Relaxed structures: Cs2SrMnBr6

One point defect at a time was put into Cs2SrMnBr6: Mn interstitial; Br interstitial; Li interstitial. The perfect cell has 30 atoms. Its lattice was held, and the atoms relaxed.

A neutral Mn interstitial in Cs2SrMnBr6 (P-3m1), 30-atom cell, spin-polarized, relaxed in r2SCAN:
{"group": "P-1", "cell": {"a": 10.682, "b": 10.682, "c": 10.682, "alpha": 78.89, "beta": 78.89, "gamma": 78.89}, "sites": [["Br", "2i", 0.0715, 0.9047, 0.7414], ["Br", "2i", 0.0837, 0.4, 0.2472], ["Br", "2i", 0.0994, 0.2539, 0.9426], ["Br", "2i", 0.2234, 0.3973, 0.6112], ["Br", "2i", 0.2431, 0.0742, 0.4114], ["Br", "2i", 0.2517, 0.9239, 0.1026], ["Br", "2i", 0.4055, 0.7161, 0.5456], ["Br", "2i", 0.406, 0.2267, 0.0939], ["Br", "2i", 0.4383, 0.5809, 0.2044], ["Cs", "2i", 0.0879, 0.7675, 0.4354], ["Cs", "2i", 0.2201, 0.5659, 0.9237], ["Cs", "2i", 0.4348, 0.1004, 0.7868], ["Mn", "2i", 0.1691, 0.1622, 0.1799], ["Mn", "2i", 0.4405, 0.4603, 0.6059], ["Sr", "1a", 0, 0, 0], ["Sr", "2i", 0.3415, 0.3364, 0.3467]]}

A neutral Mn interstitial in Cs2SrMnBr6 (P-3m1), 30-atom cell, spin-polarized, relaxed in PBEsol:
{"group": "P-1", "cell": {"a": 10.516, "b": 10.516, "c": 10.516, "alpha": 78.52, "beta": 78.52, "gamma": 78.52}, "sites": [["Br", "2i", 0.0701, 0.4117, 0.2437], ["Br", "2i", 0.0777, 0.8959, 0.7475], ["Br", "2i", 0.0976, 0.2591, 0.9268], ["Br", "2i", 0.2249, 0.0906, 0.4079], ["Br", "2i", 0.2544, 0.9386, 0.1015], ["Br", "2i", 0.2896, 0.4608, 0.5903], ["Br", "2i", 0.3987, 0.2444, 0.0826], ["Br", "2i", 0.407, 0.6052, 0.2206], ["Br", "2i", 0.4204, 0.7936, 0.5619], ["Cs", "2i", 0.1028, 0.7889, 0.4351], ["Cs", "2i", 0.2281, 0.563, 0.914], ["Cs", "2i", 0.4365, 0.0799, 0.7839], ["Mn", "2i", 0.161, 0.1783, 0.1698], ["Mn", "2i", 0.4566, 0.6071, 0.4405], ["Sr", "1a", 0, 0, 0], ["Sr", "2i", 0.3329, 0.344, 0.3402]]}

A neutral Br interstitial in Cs2SrMnBr6 (P-3m1), 30-atom cell, spin-polarized, relaxed in r2SCAN:
{"group": "P-1", "cell": {"a": 10.682, "b": 10.682, "c": 10.682, "alpha": 78.89, "beta": 78.89, "gamma": 78.89}, "sites": [["Br", "1f", 0.5, 0, 0.5], ["Br", "2i", 0.0963, 0.2589, 0.9392], ["Br", "2i", 0.0966, 0.4027, 0.2572], ["Br", "2i", 0.0986, 0.8858, 0.7587], ["Br", "2i", 0.1789, 0.0626, 0.4128], ["Br", "2i", 0.2453, 0.9247, 0.1069], ["Br", "2i", 0.2683, 0.3973, 0.6031], ["Br", "2i", 0.3828, 0.7076, 0.5515], ["Br", "2i", 0.4025, 0.2231, 0.0993], ["Br", "2i", 0.4298, 0.5491, 0.2804], ["Cs", "2i", 0.0867, 0.732, 0.4146], ["Cs", "2i", 0.2262, 0.5568, 0.9063], ["Cs", "2i", 0.4375, 0.1149, 0.7993], ["Mn", "1h", 0.5, 0.5, 0.5], ["Mn", "2i", 0.1453, 0.1698, 0.1812], ["Sr", "1a", 0, 0, 0], ["Sr", "2i", 0.355, 0.2613, 0.3741]]}

A neutral Br interstitial in Cs2SrMnBr6 (P-3m1), 30-atom cell, spin-polarized, relaxed in PBEsol:
{"group": "P-1", "cell": {"a": 10.516, "b": 10.516, "c": 10.516, "alpha": 78.52, "beta": 78.52, "gamma": 78.52}, "sites": [["Br", "1g", 0, 0.5, 0.5], ["Br", "2i", 0.0619, 0.4123, 0.18], ["Br", "2i", 0.0751, 0.8924, 0.7534], ["Br", "2i", 0.1156, 0.2434, 0.9032], ["Br", "2i", 0.222, 0.0968, 0.4014], ["Br", "2i", 0.2598, 0.9392, 0.0971], ["Br", "2i", 0.2906, 0.4463, 0.6184], ["Br", "2i", 0.3991, 0.604, 0.2668], ["Br", "2i", 0.4028, 0.2553, 0.096], ["Br", "2i", 0.4478, 0.7212, 0.5711], ["Cs", "2i", 0.1165, 0.7967, 0.4393], ["Cs", "2i", 0.2674, 0.5808, 0.9102], ["Cs", "2i", 0.4441, 0.0965, 0.7746], ["Mn", "1h", 0.5, 0.5, 0.5], ["Mn", "2i", 0.1693, 0.1801, 0.1472], ["Sr", "1a", 0, 0, 0], ["Sr", "2i", 0.2641, 0.3724, 0.3553]]}

A neutral Li interstitial in Cs2SrMnBr6 (P-3m1), 30-atom cell, spin-polarized, relaxed in r2SCAN:
31
Lattice="-3.9184 6.7869 -7.2589 7.8368 0 -7.2589 -3.9184 -6.7869 -7.2589" pbc="T T T"
Mn -0.043 0.028 -18.158
Br 1.895 -1.098 -16.621
Br 0.049 2.236 -16.565
Br -1.939 -1.051 -16.496
Sr 0.052 0.012 -14.516
Br 1.921 -5.722 -12.464
Br 0.063 -2.247 -12.514
Cs -3.986 -2.07 -12.527
Br -5.99 1.094 -12.508
Br 1.951 1.087 -12.464
Br 3.813 4.594 -12.452
Cs 3.929 -2.331 -12.385
Br -1.853 1.045 -12.433
Cs 0.057 4.42 -12.137
Mn 0.084 -0.072 -10.873
Br 5.964 -0.776 -9.618
Cs 3.832 2.398 -9.493
Cs 0.027 -4.483 -9.398
Cs -3.825 2.028 -9.442
Br -1.824 -1.148 -9.314
Br 2.004 -1.143 -9.301
Br 0.116 2.128 -9.265
Br -3.885 -4.263 -8.87
Br -1.91 5.344 -8.94
Sr 7.761 -0.032 -7.299
Sr 0.085 -0.089 -7.209
Br -2.159 1.233 -5.697
Br 0.157 -2.536 -5.491
Br 1.671 1.175 -4.944
Mn -0.657 1.31 -3.69
Li 0.478 -1.068 -3.565

A neutral Li interstitial in Cs2SrMnBr6 (P-3m1), 30-atom cell, spin-polarized, relaxed in PBEsol:
31
Lattice="-3.8424 6.6552 -7.1783 7.6847 0 -7.1783 -3.8424 -6.6552 -7.1783" pbc="T T T"
Mn -0.078 0.043 -17.941
Br 1.854 -1.09 -16.472
Br 0.06 2.221 -16.375
Br -1.945 -1.015 -16.307
Sr 0.055 0 -14.359
Br 0.013 -2.234 -12.359
Cs -3.915 -1.966 -12.375
Br -5.891 1.099 -12.372
Br 1.826 -5.59 -12.318
Br 1.973 1.025 -12.338
Br -1.807 1.058 -12.291
Br 3.687 4.507 -12.305
Cs 3.778 -2.334 -12.22
Cs 0.077 4.301 -11.981
Mn 0.096 -0.072 -10.769
Br 5.913 -0.754 -9.629
Cs -3.769 1.951 -9.388
Cs 3.735 2.382 -9.442
Cs 0.088 -4.347 -9.267
Br -1.801 -1.122 -9.208
Br 2.005 -1.114 -9.196
Br 0.138 2.107 -9.185
Br -3.882 -4.132 -8.788
Br -1.884 5.174 -8.759
Sr 0.089 -0.068 -7.155
Sr 7.578 -0.017 -7.192
Br -2.032 1.428 -5.626
Br 0.112 -2.518 -5.489
Br 1.656 0.979 -4.748
Mn -0.62 1.233 -3.621
Li 0.576 -1.137 -3.55
